Relaxed structures: LaIrSi3

In LaIrSi3, one La atom in 5 was replaced by Sr or Ba. All runs used one cell of 25 atoms, in which the atoms and the lattice relaxed.

Sr substituting for La in LaIrSi3 (I4mm), 1 in 5, relaxed in r2SCAN (VASP):
{"group": "I4", "cell": {"a": 9.572, "c": 9.909}, "sites": [["Ir", "2a", 0, 0, 0.8527], ["Ir", "8c", 0.1003, 0.6987, 0.354], ["La", "8c", 0.1009, 0.6998, 0.6976], ["Si", "2a", 0, 0, 0.6118], ["Si", "4b", 0, 0.5, 0.4622], ["Si", "8c", 0.0996, 0.7013, 0.1131], ["Si", "8c", 0.0998, 0.1994, 0.9626], ["Si", "8c", 0.1009, 0.2015, 0.4609], ["Sr", "2a", 0, 0, 0.2059]]}

Sr substituting for La in LaIrSi3 (I4mm), 1 in 5, relaxed in PBE (VASP):
{"group": "I4", "cell": {"a": 9.602, "c": 9.93}, "sites": [["Ir", "2a", 0, 0, 0.8526], ["Ir", "8c", 0.1001, 0.6987, 0.3537], ["La", "8c", 0.1009, 0.6998, 0.6979], ["Si", "2a", 0, 0, 0.6113], ["Si", "4b", 0, 0.5, 0.4626], ["Si", "8c", 0.0997, 0.7009, 0.1126], ["Si", "8c", 0.0998, 0.1996, 0.9627], ["Si", "8c", 0.101, 0.2016, 0.4614], ["Sr", "2a", 0, 0, 0.2056]]}

Ba substituting for La in LaIrSi3 (I4mm), 1 in 5, relaxed in r2SCAN (VASP):
{"group": "I4", "cell": {"a": 9.622, "c": 9.929}, "sites": [["Ba", "2a", 0, 0, 0.208], ["Ir", "2a", 0, 0, 0.8507], ["Ir", "8c", 0.1014, 0.6967, 0.3552], ["La", "8c", 0.1009, 0.7, 0.6973], ["Si", "2a", 0, 0, 0.6098], ["Si", "4b", 0, 0.5, 0.4626], ["Si", "8c", 0.0993, 0.1987, 0.9614], ["Si", "8c", 0.1005, 0.699, 0.1134], ["Si", "8c", 0.1029, 0.2063, 0.4612]]}

Ba substituting for La in LaIrSi3 (I4mm), 1 in 5, relaxed in PBE (VASP):
{"group": "I4", "cell": {"a": 9.646, "c": 9.95}, "sites": [["Ba", "2a", 0, 0, 0.207], ["Ir", "2a", 0, 0, 0.8504], ["Ir", "8c", 0.1012, 0.6969, 0.3549], ["La", "8c", 0.1008, 0.6999, 0.6975], ["Si", "2a", 0, 0, 0.6092], ["Si", "4b", 0, 0.5, 0.463], ["Si", "8c", 0.0992, 0.199, 0.9617], ["Si", "8c", 0.1005, 0.699, 0.113], ["Si", "8c", 0.1026, 0.2055, 0.4616]]}
